Relaxed structures: Mg3Bi2

In Mg3Bi2, a fraction x of the Bi atoms was replaced by As. Every composition used one cell of 10 atoms with 4 of these sites, and the atoms and the lattice relaxed.

Mg3Bi2 (C2/m), relaxed in LDA (GPAW):
{"group": "C2/m", "cell": {"a": 7.938, "b": 4.608, "c": 7.266, "beta": 90.1}, "sites": [["Bi", "4i", 0.1671, 0.5, 0.7802], ["Mg", "2a", 0, 0, 0], ["Mg", "4i", 0.1673, 0.5, 0.3717]]}

Mg6BiAs3 (Cm), relaxed in LDA (GPAW):
{"group": "Cm", "cell": {"a": 15.389, "b": 4.237, "c": 7.64, "beta": 117.96}, "sites": [["As", "2a", 0.1183, 0, 0.4739], ["As", "2a", 0.1195, 0.5, 0.9593], ["As", "2a", 0.3797, 0.5, 0.5416], ["Bi", "2a", 0.4017, 0, 0.0638], ["Mg", "2a", 0.0045, 0.5, 0.5221], ["Mg", "2a", 0.1649, 0.5, 0.3399], ["Mg", "2a", 0.1851, 0, 0.8509], ["Mg", "2a", 0.3129, 0, 0.6395], ["Mg", "2a", 0.3167, 0.5, 0.1666], ["Mg", "2a", 0.4968, 0.5, 0.9424]]}
